Relaxed structures: InGaPAs

In InGaPAs, every Ga atom was replaced by B, Al or Sb. Each began in the structure of InGaPAs, and the atoms and the lattice relaxed within its symmetry.

InSbPAs (Pmm2), held on the lattice of InGaPAs, relaxed in PBE (VASP):
{"group": "Pmm2", "cell": {"a": 4.111, "b": 4.14, "c": 5.882}, "sites": [["As", "1c", 0.5, 0, 0.7382], ["In", "1a", 0, 0, 0.4839], ["P", "1b", 0, 0.5, 0.2603], ["Sb", "1d", 0.5, 0.5, 0.0176]]}
